Relaxed structures: Na3Sr3AsSb2

Hydrostatic pressure was applied to Na3Sr3AsSb2. The atoms and the lattice relaxed at each pressure.

Na3Sr3AsSb2 (P-62m), relaxed in r2SCAN (our DFT code):
{"group": "P-62m", "cell": {"a": 8.139, "c": 4.777}, "sites": [["As", "1b", 0, 0, 0.5], ["Na", "3f", 0, 0.2339, 0], ["Sb", "2c", "1/3", "2/3", 0], ["Sr", "3g", 0, 0.5978, 0.5]]}

Na3Sr3AsSb2 (P-62m), relaxed in WC (GPAW):
{"group": "P-62m", "cell": {"a": 8.072, "c": 4.742}, "sites": [["As", "1b", 0, 0, 0.5], ["Na", "3f", 0, 0.2343, 0], ["Sb", "2c", "1/3", "2/3", 0], ["Sr", "3g", 0, 0.5966, 0.5]]}

Na3Sr3AsSb2 (P-62m), relaxed in vdW-DF2 (VASP):
{"group": "P-62m", "cell": {"a": 8.292, "c": 4.863}, "sites": [["As", "1b", 0, 0, 0.5], ["Na", "3f", 0, 0.2349, 0], ["Sb", "2c", "1/3", "2/3", 0], ["Sr", "3g", 0, 0.6001, 0.5]]}

Na3Sr3AsSb2 (P-62m), relaxed in r2SCAN+SOC (our DFT code):
{"group": "P-62m", "cell": {"a": 8.139, "c": 4.776}, "sites": [["As", "1b", 0, 0, 0.5], ["Na", "3f", 0, 0.2339, 0], ["Sb", "2c", "1/3", "2/3", 0], ["Sr", "3g", 0, 0.5978, 0.5]]}

Na3Sr3AsSb2 (P-62m), at 1.5 GPa, relaxed in r2SCAN (our DFT code):
{"group": "P-62m", "cell": {"a": 8.018, "c": 4.722}, "sites": [["As", "1b", 0, 0, 0.5], ["Na", "3f", 0, 0.2335, 0], ["Sb", "2c", "1/3", "2/3", 0], ["Sr", "3g", 0, 0.5968, 0.5]]}

Na3Sr3AsSb2 (P-62m), at 1.5 GPa, relaxed in PBEsol (our DFT code):
{"group": "P-62m", "cell": {"a": 7.936, "c": 4.683}, "sites": [["As", "1b", 0, 0, 0.5], ["Na", "3f", 0, 0.2338, 0], ["Sb", "2c", "1/3", "2/3", 0], ["Sr", "3g", 0, 0.5958, 0.5]]}

Na3Sr3AsSb2 (P-62m), at 1.5 GPa, relaxed in WC (GPAW):
{"group": "P-62m", "cell": {"a": 7.95, "c": 4.688}, "sites": [["As", "1b", 0, 0, 0.5], ["Na", "3f", 0, 0.234, 0], ["Sb", "2c", "1/3", "2/3", 0], ["Sr", "3g", 0, 0.5956, 0.5]]}

Na3Sr3AsSb2 (P-62m), at 1.5 GPa, relaxed in vdW-DF2 (VASP):
{"group": "P-62m", "cell": {"a": 8.155, "c": 4.798}, "sites": [["As", "1b", 0, 0, 0.5], ["Na", "3f", 0, 0.2344, 0], ["Sb", "2c", "1/3", "2/3", 0], ["Sr", "3g", 0, 0.5988, 0.5]]}

Na3Sr3AsSb2 (P-62m), at 1.5 GPa, relaxed in r2SCAN+SOC (our DFT code):
{"group": "P-62m", "cell": {"a": 8.017, "c": 4.721}, "sites": [["As", "1b", 0, 0, 0.5], ["Na", "3f", 0, 0.2335, 0], ["Sb", "2c", "1/3", "2/3", 0], ["Sr", "3g", 0, 0.5968, 0.5]]}

Na3Sr3AsSb2 (P-62m), at 1.5 GPa, relaxed in HSE06 (our DFT code):
{"group": "P-62m", "cell": {"a": 8.019, "c": 4.718}, "sites": [["As", "1b", 0, 0, 0.5], ["Na", "3f", 0, 0.2334, 0], ["Sb", "2c", "1/3", "2/3", 0], ["Sr", "3g", 0, 0.5965, 0.5]]}

Na3Sr3AsSb2 (P-62m), at 3 GPa, relaxed in r2SCAN (our DFT code):
{"group": "P-62m", "cell": {"a": 7.914, "c": 4.676}, "sites": [["As", "1b", 0, 0, 0.5], ["Na", "3f", 0, 0.2331, 0], ["Sb", "2c", "1/3", "2/3", 0], ["Sr", "3g", 0, 0.5959, 0.5]]}

Na3Sr3AsSb2 (P-62m), at 3 GPa, relaxed in PBEsol (our DFT code):
{"group": "P-62m", "cell": {"a": 7.833, "c": 4.638}, "sites": [["As", "1b", 0, 0, 0.5], ["Na", "3f", 0, 0.2334, 0], ["Sb", "2c", "1/3", "2/3", 0], ["Sr", "3g", 0, 0.5948, 0.5]]}

Na3Sr3AsSb2 (P-62m), at 3 GPa, relaxed in WC (GPAW):
{"group": "P-62m", "cell": {"a": 7.846, "c": 4.644}, "sites": [["As", "1b", 0, 0, 0.5], ["Na", "3f", 0, 0.2336, 0], ["Sb", "2c", "1/3", "2/3", 0], ["Sr", "3g", 0, 0.5946, 0.5]]}

Na3Sr3AsSb2 (P-62m), at 3 GPa, relaxed in vdW-DF2 (VASP):
{"group": "P-62m", "cell": {"a": 8.039, "c": 4.746}, "sites": [["As", "1b", 0, 0, 0.5], ["Na", "3f", 0, 0.234, 0], ["Sb", "2c", "1/3", "2/3", 0], ["Sr", "3g", 0, 0.5977, 0.5]]}

Na3Sr3AsSb2 (P-62m), at 3 GPa, relaxed in r2SCAN+SOC (our DFT code):
{"group": "P-62m", "cell": {"a": 7.913, "c": 4.675}, "sites": [["As", "1b", 0, 0, 0.5], ["Na", "3f", 0, 0.2332, 0], ["Sb", "2c", "1/3", "2/3", 0], ["Sr", "3g", 0, 0.5959, 0.5]]}

Na3Sr3AsSb2 (P-62m), at 3 GPa, relaxed in HSE06 (our DFT code):
{"group": "P-62m", "cell": {"a": 7.914, "c": 4.672}, "sites": [["As", "1b", 0, 0, 0.5], ["Na", "3f", 0, 0.233, 0], ["Sb", "2c", "1/3", "2/3", 0], ["Sr", "3g", 0, 0.5955, 0.5]]}

Na3Sr3AsSb2 (P-62m), at 4.5 GPa, relaxed in r2SCAN (our DFT code):
{"group": "P-62m", "cell": {"a": 7.823, "c": 4.638}, "sites": [["As", "1b", 0, 0, 0.5], ["Na", "3f", 0, 0.2328, 0], ["Sb", "2c", "1/3", "2/3", 0], ["Sr", "3g", 0, 0.595, 0.5]]}

Na3Sr3AsSb2 (P-62m), at 4.5 GPa, relaxed in PBEsol (our DFT code):
{"group": "P-62m", "cell": {"a": 7.741, "c": 4.601}, "sites": [["As", "1b", 0, 0, 0.5], ["Na", "3f", 0, 0.233, 0], ["Sb", "2c", "1/3", "2/3", 0], ["Sr", "3g", 0, 0.594, 0.5]]}

Na3Sr3AsSb2 (P-62m), at 4.5 GPa, relaxed in WC (GPAW):
{"group": "P-62m", "cell": {"a": 7.755, "c": 4.607}, "sites": [["As", "1b", 0, 0, 0.5], ["Na", "3f", 0, 0.2332, 0], ["Sb", "2c", "1/3", "2/3", 0], ["Sr", "3g", 0, 0.5938, 0.5]]}

Na3Sr3AsSb2 (P-62m), at 4.5 GPa, relaxed in vdW-DF2 (VASP):
{"group": "P-62m", "cell": {"a": 7.939, "c": 4.703}, "sites": [["As", "1b", 0, 0, 0.5], ["Na", "3f", 0, 0.2335, 0], ["Sb", "2c", "1/3", "2/3", 0], ["Sr", "3g", 0, 0.5967, 0.5]]}

Na3Sr3AsSb2 (P-62m), at 4.5 GPa, relaxed in r2SCAN+SOC (our DFT code):
{"group": "P-62m", "cell": {"a": 7.822, "c": 4.637}, "sites": [["As", "1b", 0, 0, 0.5], ["Na", "3f", 0, 0.2328, 0], ["Sb", "2c", "1/3", "2/3", 0], ["Sr", "3g", 0, 0.595, 0.5]]}

Na3Sr3AsSb2 (P-62m), at 4.5 GPa, relaxed in HSE06 (our DFT code):
{"group": "P-62m", "cell": {"a": 7.821, "c": 4.633}, "sites": [["As", "1b", 0, 0, 0.5], ["Na", "3f", 0, 0.2327, 0], ["Sb", "2c", "1/3", "2/3", 0], ["Sr", "3g", 0, 0.5947, 0.5]]}

Na3Sr3AsSb2 (P-62m), at 6 GPa, relaxed in r2SCAN (our DFT code):
{"group": "P-62m", "cell": {"a": 7.741, "c": 4.605}, "sites": [["As", "1b", 0, 0, 0.5], ["Na", "3f", 0, 0.2324, 0], ["Sb", "2c", "1/3", "2/3", 0], ["Sr", "3g", 0, 0.5942, 0.5]]}

Na3Sr3AsSb2 (P-62m), at 6 GPa, relaxed in PBEsol (our DFT code):
{"group": "P-62m", "cell": {"a": 7.659, "c": 4.569}, "sites": [["As", "1b", 0, 0, 0.5], ["Na", "3f", 0, 0.2326, 0], ["Sb", "2c", "1/3", "2/3", 0], ["Sr", "3g", 0, 0.5931, 0.5]]}

Na3Sr3AsSb2 (P-62m), at 6 GPa, relaxed in WC (GPAW):
{"group": "P-62m", "cell": {"a": 7.673, "c": 4.575}, "sites": [["As", "1b", 0, 0, 0.5], ["Na", "3f", 0, 0.2327, 0], ["Sb", "2c", "1/3", "2/3", 0], ["Sr", "3g", 0, 0.5929, 0.5]]}

Na3Sr3AsSb2 (P-62m), at 6 GPa, relaxed in vdW-DF2 (VASP):
{"group": "P-62m", "cell": {"a": 7.85, "c": 4.666}, "sites": [["As", "1b", 0, 0, 0.5], ["Na", "3f", 0, 0.2331, 0], ["Sb", "2c", "1/3", "2/3", 0], ["Sr", "3g", 0, 0.5958, 0.5]]}

Na3Sr3AsSb2 (P-62m), at 6 GPa, relaxed in r2SCAN+SOC (our DFT code):
{"group": "P-62m", "cell": {"a": 7.741, "c": 4.604}, "sites": [["As", "1b", 0, 0, 0.5], ["Na", "3f", 0, 0.2324, 0], ["Sb", "2c", "1/3", "2/3", 0], ["Sr", "3g", 0, 0.5942, 0.5]]}

Na3Sr3AsSb2 (P-62m), at 6 GPa, relaxed in HSE06 (our DFT code):
{"group": "P-62m", "cell": {"a": 7.739, "c": 4.6}, "sites": [["As", "1b", 0, 0, 0.5], ["Na", "3f", 0, 0.2323, 0], ["Sb", "2c", "1/3", "2/3", 0], ["Sr", "3g", 0, 0.5939, 0.5]]}

Na3Sr3AsSb2 (P-62m), at 6 GPa, relaxed in LDA (SIESTA):
{"group": "P-62m", "cell": {"a": 7.591, "c": 4.535}, "sites": [["As", "1b", 0, 0, 0.5], ["Na", "3f", 0, 0.2323, 0], ["Sb", "2c", "1/3", "2/3", 0], ["Sr", "3g", 0, 0.5929, 0.5]]}
